YMn2P2 (I4/mmm)

This crystal was built from YMn2B2 (I4/mmm) by replacing B by P.

VASP relaxed the cell in PBEsol, with PBE PAW potentials (P, Mn_pv, Y_sv), a 520 eV cutoff, Gaussian smearing of 0.1 eV. A copy was also relaxed with the machine-learned potential MACE-MPA-0 and r2SCAN (GPAW).

Computing times, on virtual CPUs of a shared Intel Xeon server
Method | k-points | One run
PBEsol (VASP) | 11×11×11 | not given
r2SCAN (GPAW) | 11×11×11 | 6.1 min on 8 CPUs
MACE-MPA-0 | n/a | under 1 s on 1 CPU
PBEsol+DMFT (w2dynamics) | 12×12×12 | not given
One run is the wall time to compute the 5-atom cell from scratch, at fixed geometry with those k-points, plus any analysis of its bands, orbitals and charges, which differs between methods. DMFT's k-points and times are for primitive cells, which can have fewer atoms, and one run covers its bands and all the iterations of its loop.

The formation energy's elemental references include antiferromagnetic fcc Mn and orthorhombic P. The anisotropy is the energy with the spins across an axis, as a mean over such directions, less that with them along it. Here that axis is the crystal's main axis of symmetry. It is the spin-orbit part alone, with no dipolar or shape energy, for a perfectly ordered crystal at 0 K, from the magnetic force theorem on a finer k-mesh than the one listed (in the first method, 18×18×18). In tests on 17 metals, PBEsol gave the measured sign for 16, but came within a factor of two for only 10. Bulk YMn2P2 was computed with parallel spins. At its relaxed geometry under PBEsol, the lower of two antiparallel starts ends within 15 meV per magnetic atom, so the true order is left open.

The crystal is tetragonal (I4/mmm). Its primitive cell in extended XYZ format, in Å:
5
Lattice="-3.8279 0 0 0 3.8279 0 1.914 -1.914 -4.7501" pbc="T T T"
P -1.914 1.914 -1.261
P 0 0 -3.489
Mn -1.914 0 -2.375
Mn 0 1.914 -2.375
Y 0 0 0

Method | Formation energy (eV/atom) | Spin moment per atom (μB) | Volume per atom (Å³) | Magnetocrystalline anisotropy (positive for an easy axis), in meV/atom
PBEsol | −1.050 | 0.29 | 13.92 | 0.002
MACE-MPA-0 | −0.995 | n/a | 14.32 | n/a
r2SCAN | n/a | 0.97 | n/a | n/a

It has no band gap in PBEsol, and the states at the Fermi level are mainly Mn d. Dynamical mean-field theory (PBEsol+DMFT in w2dynamics; U = 6 eV and J = 0.76 eV on Mn d; a static U of 2 eV on P p) describes the paramagnet at 600 K. Such results depend on U and J, and some true Mott insulators stay metals. The paramagnet is a Fermi liquid. It has a mass enhancement of 1.7 and no large unscreened d moment.

At 0 K, MACE-MPA-0 finds no imaginary vibration in a supercell of 40 atoms.